Relaxed structures: In4N3Cl3

Biaxial strain was applied to In4N3Cl3 in the (001) plane. Positive strain is tensile. Indices refer to the conventional cell of the ordered crystal (Cm). The atoms and the rest of the lattice relaxed, so that the only stress is the imposed one.

In4N3Cl3 (Cm), relaxed in PBE (SIESTA):
{"group": "Cm", "cell": {"a": 14.818, "b": 3.83, "c": 8.125, "beta": 104.67}, "sites": [["Cl", "2a", 0.1756, 0, 0.607], ["Cl", "2a", 0.3218, 0.5, 0.4152], ["Cl", "2a", 0.3313, 0.5, 0.9307], ["In", "2a", 0.0515, 0, 0.8141], ["In", "2a", 0.1506, 0.5, 0.197], ["In", "2a", 0.3478, 0, 0.6921], ["In", "2a", 0.4848, 0.5, 0.2236], ["N", "2a", 0.0288, 0.5, 0.3121], ["N", "2a", 0.1172, 0, 0.0806], ["N", "2a", 0.4905, 0, 0.7277]]}

In4N3Cl3 (Cm), -1% biaxial strain in the (001) plane, relaxed in PBEsol (VASP):
{"group": "Cm", "cell": {"a": 14.245, "b": 3.744, "c": 7.921, "beta": 104.37}, "sites": [["Cl", "2a", 0.1714, 0, 0.5981], ["Cl", "2a", 0.3244, 0.5, 0.4193], ["Cl", "2a", 0.3252, 0.5, 0.9283], ["In", "2a", 0.0554, 0, 0.8152], ["In", "2a", 0.1537, 0.5, 0.1981], ["In", "2a", 0.3458, 0, 0.6924], ["In", "2a", 0.4836, 0.5, 0.2148], ["N", "2a", 0.0248, 0.5, 0.3022], ["N", "2a", 0.1245, 0, 0.0817], ["N", "2a", 0.4912, 0, 0.75]]}

In4N3Cl3 (Cm), -1% biaxial strain in the (001) plane, relaxed in PBE (SIESTA):
{"group": "Cm", "cell": {"a": 14.668, "b": 3.791, "c": 8.226, "beta": 104.52}, "sites": [["Cl", "2a", 0.1746, 0, 0.6066], ["Cl", "2a", 0.3223, 0.5, 0.4149], ["Cl", "2a", 0.3301, 0.5, 0.9308], ["In", "2a", 0.0528, 0, 0.8172], ["In", "2a", 0.1517, 0.5, 0.1976], ["In", "2a", 0.3476, 0, 0.6928], ["In", "2a", 0.483, 0.5, 0.2229], ["N", "2a", 0.0289, 0.5, 0.3123], ["N", "2a", 0.1178, 0, 0.0797], ["N", "2a", 0.4912, 0, 0.7252]]}

In4N3Cl3 (Cm), -0.5% biaxial strain in the (001) plane, relaxed in PBEsol (VASP):
{"group": "Cm", "cell": {"a": 14.32, "b": 3.763, "c": 7.864, "beta": 104.4}, "sites": [["Cl", "2a", 0.1721, 0, 0.5984], ["Cl", "2a", 0.3239, 0.5, 0.4186], ["Cl", "2a", 0.326, 0.5, 0.9285], ["In", "2a", 0.0545, 0, 0.8132], ["In", "2a", 0.1529, 0.5, 0.1972], ["In", "2a", 0.3461, 0, 0.6923], ["In", "2a", 0.4845, 0.5, 0.2163], ["N", "2a", 0.025, 0.5, 0.3025], ["N", "2a", 0.1239, 0, 0.0819], ["N", "2a", 0.491, 0, 0.751]]}

In4N3Cl3 (Cm), -0.5% biaxial strain in the (001) plane, relaxed in PBE (SIESTA):
{"group": "Cm", "cell": {"a": 14.745, "b": 3.81, "c": 8.174, "beta": 104.6}, "sites": [["Cl", "2a", 0.1751, 0, 0.6068], ["Cl", "2a", 0.322, 0.5, 0.4151], ["Cl", "2a", 0.3307, 0.5, 0.9308], ["In", "2a", 0.0521, 0, 0.8156], ["In", "2a", 0.1512, 0.5, 0.1973], ["In", "2a", 0.3477, 0, 0.6925], ["In", "2a", 0.4839, 0.5, 0.2232], ["N", "2a", 0.0288, 0.5, 0.3122], ["N", "2a", 0.1176, 0, 0.0802], ["N", "2a", 0.4908, 0, 0.7264]]}

In4N3Cl3 (Cm), +0.5% biaxial strain in the (001) plane, relaxed in PBEsol (VASP):
{"group": "Cm", "cell": {"a": 14.464, "b": 3.801, "c": 7.768, "beta": 104.57}, "sites": [["Cl", "2a", 0.1734, 0, 0.5995], ["Cl", "2a", 0.3229, 0.5, 0.4178], ["Cl", "2a", 0.328, 0.5, 0.9286], ["In", "2a", 0.053, 0, 0.8096], ["In", "2a", 0.1513, 0.5, 0.1954], ["In", "2a", 0.3468, 0, 0.6918], ["In", "2a", 0.4862, 0.5, 0.219], ["N", "2a", 0.0252, 0.5, 0.3029], ["N", "2a", 0.1225, 0, 0.0825], ["N", "2a", 0.4907, 0, 0.7528]]}

In4N3Cl3 (Cm), +0.5% biaxial strain in the (001) plane, relaxed in PBE (SIESTA):
{"group": "Cm", "cell": {"a": 14.893, "b": 3.849, "c": 8.078, "beta": 104.77}, "sites": [["Cl", "2a", 0.1761, 0, 0.6072], ["Cl", "2a", 0.3215, 0.5, 0.4153], ["Cl", "2a", 0.3319, 0.5, 0.9304], ["In", "2a", 0.051, 0, 0.8126], ["In", "2a", 0.1501, 0.5, 0.1968], ["In", "2a", 0.348, 0, 0.6916], ["In", "2a", 0.4855, 0.5, 0.2234], ["N", "2a", 0.0287, 0.5, 0.3117], ["N", "2a", 0.117, 0, 0.0811], ["N", "2a", 0.4902, 0, 0.7299]]}

In4N3Cl3 (Cm), +1% biaxial strain in the (001) plane, relaxed in PBEsol (VASP):
{"group": "Cm", "cell": {"a": 14.536, "b": 3.82, "c": 7.727, "beta": 104.71}, "sites": [["Cl", "2a", 0.1741, 0, 0.6004], ["Cl", "2a", 0.3223, 0.5, 0.4172], ["Cl", "2a", 0.3293, 0.5, 0.9286], ["In", "2a", 0.0522, 0, 0.8079], ["In", "2a", 0.1503, 0.5, 0.1946], ["In", "2a", 0.3471, 0, 0.6914], ["In", "2a", 0.487, 0.5, 0.2207], ["N", "2a", 0.0254, 0.5, 0.3035], ["N", "2a", 0.1216, 0, 0.0828], ["N", "2a", 0.4906, 0, 0.7528]]}

In4N3Cl3 (Cm), +1% biaxial strain in the (001) plane, other dimensions held, relaxed in PBEsol (VASP):
{"group": "Cm", "cell": {"a": 14.536, "b": 3.82, "c": 7.818, "beta": 104.61}, "sites": [["Cl", "2a", 0.174, 0, 0.6035], ["Cl", "2a", 0.3215, 0.5, 0.4182], ["Cl", "2a", 0.3302, 0.5, 0.928], ["In", "2a", 0.0519, 0, 0.8102], ["In", "2a", 0.1508, 0.5, 0.1933], ["In", "2a", 0.3468, 0, 0.6915], ["In", "2a", 0.4873, 0.5, 0.2196], ["N", "2a", 0.0257, 0.5, 0.3012], ["N", "2a", 0.1214, 0, 0.0821], ["N", "2a", 0.4904, 0, 0.7525]]}

In4N3Cl3 (Cm), +1% biaxial strain in the (001) plane, other dimensions held, relaxed in PBE (SIESTA):
{"group": "Cm", "cell": {"a": 14.967, "b": 3.868, "c": 8.131, "beta": 104.81}, "sites": [["Cl", "2a", 0.1765, 0, 0.6108], ["Cl", "2a", 0.3203, 0.5, 0.4163], ["Cl", "2a", 0.3338, 0.5, 0.9296], ["In", "2a", 0.05, 0, 0.8131], ["In", "2a", 0.1498, 0.5, 0.1949], ["In", "2a", 0.3478, 0, 0.6911], ["In", "2a", 0.4866, 0.5, 0.2226], ["N", "2a", 0.0291, 0.5, 0.3096], ["N", "2a", 0.1163, 0, 0.0807], ["N", "2a", 0.4898, 0, 0.7312]]}
